Relaxed structures: B2AlSb3

In B2AlSb3, one B atom in 10 was replaced by Zn or Ge. All runs used one cell of 30 atoms, in which the atoms and the lattice relaxed.

B2AlSb3 (Cm), relaxed in PBEsol (VASP):
{"group": "Cm", "cell": {"a": 6.813, "b": 11.771, "c": 3.872, "beta": 124.55}, "sites": [["Al", "2a", 0.0028, 0, 0.0018], ["B", "4b", 0.0015, 0.3284, 0.0019], ["Sb", "2a", 0.195, 0.5, 0.1943], ["Sb", "4b", 0.2746, 0.1844, 0.275]]}

Zn substituting for B in B2AlSb3 (Cm), 1 in 10, relaxed in PBEsol (VASP):
30
Lattice="5.8359 -5.9432 2.8453 -5.8359 -5.9421 -2.843 7.7639 0.0011 -5.6524" pbc="T T T"
Sb 0.034 -5.985 -6.819
Sb 3.88 -5.933 -6.723
B 3.852 -7.991 -5.673
B 7.681 -7.997 -5.642
B 3.833 -3.938 -5.593
B 7.842 -3.935 -5.607
Sb 1.931 -8.15 -4.38
Sb 5.754 -8.152 -4.382
Sb 1.878 -3.789 -4.352
Sb 5.842 -3.739 -4.385
Sb 9.51 -8.178 -4.261
Sb 9.75 -3.779 -4.327
B 1.912 -9.903 -2.896
B 5.833 -9.902 -2.901
Al -1.938 -5.867 -2.865
Al 5.802 -5.939 -2.896
Al 1.9 -5.956 -2.846
Al 9.704 -5.978 -2.817
B 2.03 -2.049 -2.841
B 5.87 -2.036 -2.839
Sb 3.865 -9.762 -1.686
Sb -0.009 -9.687 -1.56
Sb 0.198 -2.231 -1.459
Sb 3.941 -2.091 -1.55
Sb 3.864 -5.71 -1.168
Sb -0.018 -5.957 -1.054
Sb 7.711 -5.984 -1.111
Al 0.077 -0.011 -0.054
Zn 3.896 -7.919 0.046
B 3.903 -3.77 -0.022

Ge substituting for B in B2AlSb3 (Cm), 1 in 10, relaxed in PBEsol (VASP):
30
Lattice="5.9136 -5.9316 2.8154 -5.9309 -5.9562 -2.8309 7.8821 0.0041 -5.6165" pbc="T T T"
Sb 0.026 -5.998 -6.779
Sb 3.937 -5.94 -6.694
B 3.891 -8 -5.643
B 7.751 -7.995 -5.63
B 3.898 -3.947 -5.556
B 7.933 -3.924 -5.581
Sb 1.952 -8.157 -4.381
Sb 5.823 -8.154 -4.379
Sb 5.929 -3.733 -4.38
Sb 1.919 -3.781 -4.341
Sb 9.884 -3.754 -4.33
Sb 9.545 -8.141 -4.195
B 1.908 -9.881 -2.874
B 5.911 -9.89 -2.89
Al 5.946 -5.945 -2.903
Al -1.977 -5.95 -2.795
Al 1.888 -5.974 -2.843
Al 9.845 -5.918 -2.775
B 2.067 -2.051 -2.833
B 5.954 -2.047 -2.819
Sb 3.912 -9.884 -1.721
Sb -0.032 -9.681 -1.574
Sb 4.004 -2.117 -1.559
Sb 0.288 -2.188 -1.406
Sb 3.938 -5.669 -1.273
Sb -0.013 -5.954 -1.066
Sb 7.843 -5.959 -1.112
Al 0.046 -11.845 -0.021
Ge 3.931 -7.938 0.028
B 3.945 -3.793 -0.008
